Crystal record: Ba3HfTi2O9 (Amm2)

The starting structure is that of BaTiO3 (P4mm), with 1/3 of the Ti replaced by Hf in one ordered arrangement.

The geometry is from PBEsol (VASP, 520 eV cutoff) under symmetry constraints. Values from the machine-learned potential MACE-MPA-0 follow a separate relaxation.

Computing times, on virtual CPUs of a shared server
Method | k-points | One run
PBEsol (VASP) | 4×6×4 | 5.6 min on 1 CPU
MACE-MPA-0 | n/a | under 1 s on 1 CPU
One run is the wall time to compute the 15-atom cell from scratch, at fixed geometry with those k-points, plus any analysis of its bands, orbitals and charges, which differs between methods.

A machine-learned potential finds that this structure, once disturbed, distorts and gains at least 8 meV per atom.

data_Ba3HfTi2O9
_symmetry_space_group_name_H-M 'Amm2'
_symmetry_Int_Tables_number 38
_cell_length_a 4.058
_cell_length_b 17.125
_cell_length_c 5.712
_cell_angle_alpha 90
_cell_angle_beta 90
_cell_angle_gamma 90
loop_
_atom_site_label
_atom_site_fract_x
_atom_site_fract_y
_atom_site_fract_z
O1 0 0.2508 0.0643
O2 0.5 0.3318 0.3105
O3 0 0.0862 0.0537
O4 0 0.4139 0.0691
O5 0.5 0 0.3145
Ti1 0 0.3326 0.3023
Ba1 0.5 0.1702 0.3058
Ba2 0.5 0 0.8087
Hf1 0 0 0.3055

Hf has 6 O at 2.03 to 2.11 Å; Ti has 6 O at 1.93 to 2.07 Å.

At 0 K, MACE-MPA-0 finds it unstable, with imaginary vibration at the zone centre (down to 249i cm⁻¹).

Property | PBEsol | MACE-MPA-0
Band gap (eV) | 2.08 | n/a
Formation energy (eV/atom) | −3.300 | −3.317
Volume per atom (Å³) | 13.23 | 13.85
Harmonic-mean electron mass (m_e) | 0.669 | n/a
Harmonic-mean hole mass (m_e) | 1.20 | n/a

In PBEsol the gap is indirect; the valence edge is mainly O p; the conduction edge is mainly Ti d.